Relaxed structures: TiGa3

Films of TiGa3 with (111) faces were cut to different thicknesses. Each has the bulk's composition, and bare surfaces. The in-plane lattice was held at the bulk's, and all atoms relaxed.

The (111) surface of TiGa3 (Pm-3m), 4.5 Å film, relaxed in r2SCAN:
8
Lattice="5.5869 0 0 -2.7935 4.8384 0 0 0 15.2701" pbc="T T F"
Ga 0 1.538 6.306
Ga -1.461 4.069 6.306
Ga 1.461 4.069 6.306
Ti 2.793 1.613 6.814
Ti 0 3.226 8.456
Ga 1.332 0.769 8.964
Ga 4.255 0.769 8.964
Ga 2.793 3.3 8.964

The (111) surface of TiGa3 (Pm-3m), 4.5 Å film, relaxed in PBEsol:
8
Lattice="5.5607 0 0 -2.7803 4.8157 0 0 0 15.2701" pbc="T T F"
Ga 0 1.533 6.315
Ga -1.452 4.049 6.315
Ga 1.452 4.049 6.315
Ti 2.78 1.605 6.823
Ti 0 3.21 8.447
Ga 1.328 0.767 8.955
Ga 4.233 0.767 8.955
Ga 2.78 3.282 8.955

The (111) surface of TiGa3 (Pm-3m), 6.8 Å film, relaxed in r2SCAN:
12
Lattice="5.5869 0 0 -2.7935 4.8384 0 0 0 17.5403" pbc="T T F"
Ga 0 1.614 6.272
Ga -1.396 4.031 6.272
Ga 1.396 4.031 6.272
Ti 2.793 1.613 6.681
Ga 1.397 0.806 8.77
Ga 4.19 0.806 8.77
Ti 0 3.226 8.77
Ga 2.793 3.226 8.77
Ti 0 0 10.86
Ga -1.396 2.42 11.268
Ga 1.396 2.42 11.268
Ga 0 4.837 11.268

The (111) surface of TiGa3 (Pm-3m), 6.8 Å film, relaxed in PBEsol:
12
Lattice="5.5607 0 0 -2.7803 4.8157 0 0 0 17.5403" pbc="T T F"
Ga 0 1.605 6.288
Ga -1.39 4.013 6.288
Ga 1.39 4.013 6.288
Ti 2.78 1.605 6.693
Ga 1.39 0.803 8.77
Ga 4.17 0.803 8.77
Ti 0 3.21 8.77
Ga 2.78 3.21 8.77
Ti 0 0 10.847
Ga 2.78 0 11.253
Ga -1.39 2.408 11.253
Ga 1.39 2.408 11.253

The (111) surface of TiGa3 (Pm-3m), 9.1 Å film, relaxed in r2SCAN:
16
Lattice="5.5869 0 0 -2.7935 4.8384 0 0 0 19.8104" pbc="T T F"
Ga 0 1.624 6.253
Ga -1.387 4.026 6.253
Ga 1.387 4.026 6.253
Ti 2.793 1.613 6.643
Ga 1.373 0.793 8.723
Ga 4.214 0.793 8.723
Ga 2.793 3.253 8.723
Ti 0 3.226 8.877
Ti 0 0 10.933
Ga -1.373 2.433 11.088
Ga 1.373 2.433 11.088
Ga 0 4.811 11.088
Ti 2.793 1.613 13.167
Ga 0 1.601 13.557
Ga -1.407 4.038 13.557
Ga 1.407 4.038 13.557

The (111) surface of TiGa3 (Pm-3m), 9.1 Å film, relaxed in PBEsol:
16
Lattice="5.5607 0 0 -2.7803 4.8157 0 0 0 19.8104" pbc="T T F"
Ga 0 1.616 6.274
Ga -1.381 4.008 6.274
Ga 1.381 4.008 6.274
Ti 2.78 1.605 6.661
Ga 1.368 0.79 8.729
Ga 4.193 0.79 8.729
Ga 2.78 3.236 8.729
Ti 0 3.21 8.883
Ti 0 0 10.928
Ga -1.368 2.421 11.082
Ga 1.368 2.421 11.082
Ga 0 4.79 11.082
Ti 2.78 1.605 13.149
Ga 0 1.595 13.536
Ga -1.399 4.018 13.536
Ga 1.399 4.018 13.536

The (111) surface of TiGa3 (Pm-3m), 11.4 Å film, relaxed in r2SCAN:
20
Lattice="5.5869 0 0 -2.7935 4.8384 0 0 0 22.0806" pbc="T T F"
Ga 0 1.626 6.239
Ga -1.385 4.025 6.239
Ga 1.385 4.025 6.239
Ti 2.793 1.613 6.652
Ga 1.367 0.79 8.717
Ga 4.219 0.79 8.717
Ga 2.793 3.259 8.717
Ti 0 3.226 8.871
Ti 0 0 11.04
Ga 2.793 0 11.04
Ga -1.397 2.419 11.04
Ga 1.397 2.419 11.04
Ti 2.793 1.613 13.21
Ga 0 1.579 13.364
Ga -1.426 4.049 13.364
Ga 1.426 4.049 13.364
Ti 0 3.226 15.428
Ga 1.408 0.813 15.841
Ga 4.179 0.813 15.841
Ga 2.793 3.212 15.841

The (111) surface of TiGa3 (Pm-3m), 11.4 Å film, relaxed in PBEsol:
20
Lattice="5.5607 0 0 -2.7803 4.8157 0 0 0 22.0806" pbc="T T F"
Ga 0 1.616 6.266
Ga -1.381 4.008 6.266
Ga 1.381 4.008 6.266
Ti 2.78 1.605 6.677
Ga 1.361 0.786 8.73
Ga 4.199 0.786 8.73
Ga 2.78 3.244 8.73
Ti 0 3.21 8.882
Ti 0 0 11.04
Ga 2.78 0 11.04
Ga -1.39 2.408 11.04
Ga 1.39 2.408 11.04
Ti 2.78 1.605 13.198
Ga 0 1.572 13.351
Ga -1.419 4.03 13.351
Ga 1.419 4.03 13.351
Ti 0 3.21 15.404
Ga 1.4 0.808 15.814
Ga 4.161 0.808 15.814
Ga 2.78 3.2 15.814
